Ba3Pt2AuAs3 (R32)

This crystal was modelled from BaPdAs (P-6m2) by replacing Pd by Au, then replacing 66.7% of the Au by Pt in an ordered pattern.

r2SCAN: meta-GGA DFT (our DFT code), gave the structure
HSE06: hybrid DFT (our DFT code), relaxed for itself
PBEsol: plane-wave DFT (our DFT code), relaxed for itself
PET-MAD-S 1.6: machine-learned potential, relaxed for itself

Computing times, on virtual CPUs of a shared AMD EPYC server
Method | k-points | One run
r2SCAN (our DFT code) | 6×6×6 | 96 s on 1 CPU
PBEsol (our DFT code) | 6×6×6 | 67 s on 1 CPU
OFR2 (VASP) | 6×6×6 | not given
HSE06 (our DFT code) | 6×6×6 | 84 s on 8 CPUs
PET-MAD-S 1.6 | n/a | under 1 s on 1 CPU
One run is the wall time to compute the 9-atom cell from scratch, at fixed geometry with those k-points, plus any analysis of its bands, orbitals and charges, which differs between methods.

HSE06 tends to make a metal's bands too wide and its moments too large, so a GGA is often nearer to measurement. The density of states is a broadened average over interpolated bands, and can be 20% or more from the value at the Fermi level itself.

The crystal is trigonal (R32). Its primitive cell in POSCAR format:
Ba3Pt2AuAs3
1.0
-2.1955 3.8027 4.782
-2.1955 -3.8027 4.782
4.391 0 4.782
As Pt Au Ba
3 2 1 3
Direct
0.1766 0.8234 0.5
0.4901 0.1667 0.8433
0.8333 0.5099 0.1567
0.5009 0.8343 0.1676
0.1657 0.4991 0.8324
0.8333 0.1667 0.5
0.0028 0.9972 0
0.3333 0.3361 0.3305
0.6639 0.6667 0.6695

Property | r2SCAN | HSE06 | PBEsol | PET-MAD-S 1.6
Formation energy (eV/atom) | −1.127 | −1.101 | −0.975 | −1.120
Volume per atom (Å³) | 26.62 | 26.53 | 25.72 | 26.53
Bulk modulus (GPa) | n/a | 67 | 69 | 61
Density of states within 0.4 eV of E_F (states/eV per atom) | 0.39 | 0.27 | 0.46 | n/a
Shear modulus (GPa) | n/a | 29 | 30 | 30
Debye temperature from elasticity (K) | n/a | 206 | 208 | 209

It has no band gap in r2SCAN, and the states at the Fermi level are mainly As p and Pt d. It has none in HSE06 either.

At 0 K, r2SCAN finds no imaginary vibration at the zone centre.